Relaxed structures: Sc2GaAl

Biaxial strain was applied to Sc2GaAl in the (100) plane. Positive strain is tensile. Indices refer to the conventional cell of the ordered crystal (Cmmm). On the tetragonal axes of the simpler crystal in which Al and Ga aren't told apart, (100) is of the type {100}. The atoms and the rest of the lattice relaxed, so that the only stress is the imposed one.

Sc2GaAl (Cmmm), unstable to distortion according to a learned potential, relaxed in PBE (Quantum ESPRESSO):
{"group": "Cmmm", "cell": {"a": 6.271, "b": 7.765, "c": 3.145}, "sites": [["Al", "2b", 0, 0.5, 0], ["Ga", "2a", 0, 0, 0], ["Sc", "4f", 0.25, 0.25, 0.5]]}

Sc2GaAl (Cmmm), +0.8% biaxial strain in the (100) plane, relaxed in PBE (Quantum ESPRESSO):
{"group": "Cmmm", "cell": {"a": 6.227, "b": 7.828, "c": 3.17}, "sites": [["Al", "2b", 0, 0.5, 0], ["Ga", "2a", 0, 0, 0], ["Sc", "4f", 0.25, 0.25, 0.5]]}

Sc2GaAl (Cmmm), +1.6% biaxial strain in the (100) plane, relaxed in PBE (Quantum ESPRESSO):
{"group": "Cmmm", "cell": {"a": 6.185, "b": 7.89, "c": 3.195}, "sites": [["Al", "2b", 0, 0.5, 0], ["Ga", "2a", 0, 0, 0], ["Sc", "4f", 0.25, 0.25, 0.5]]}

Sc2GaAl (Cmmm), +2.4% biaxial strain in the (100) plane, relaxed in PBE (Quantum ESPRESSO):
{"group": "Cmmm", "cell": {"a": 6.144, "b": 7.952, "c": 3.22}, "sites": [["Al", "2b", 0, 0.5, 0], ["Ga", "2a", 0, 0, 0], ["Sc", "4f", 0.25, 0.25, 0.5]]}

Sc2GaAl (Cmmm), +2.4% biaxial strain in the (100) plane, other dimensions held, relaxed in PBE (Quantum ESPRESSO):
{"group": "Cmmm", "cell": {"a": 6.27, "b": 7.952, "c": 3.22}, "sites": [["Al", "2b", 0, 0.5, 0], ["Ga", "2a", 0, 0, 0], ["Sc", "4f", 0.25, 0.25, 0.5]]}
